Relaxed structures: SrRuO2S

In SrRuO2S, every Sr atom was replaced by Ca, Ba or Pb. Each began in the structure of SrRuO2S, and the atoms and the lattice relaxed within its symmetry.

CaRuO2S (P4/mmm), held on the lattice of SrRuO2S, spin-polarized, relaxed in PBE (VASP):
{"group": "P4/mmm", "cell": {"a": 3.97, "c": 4.96}, "sites": [["Ca", "1d", 0.5, 0.5, 0.5], ["O", "2f", 0, 0.5, 0], ["Ru", "1a", 0, 0, 0], ["S", "1b", 0, 0, 0.5]]}
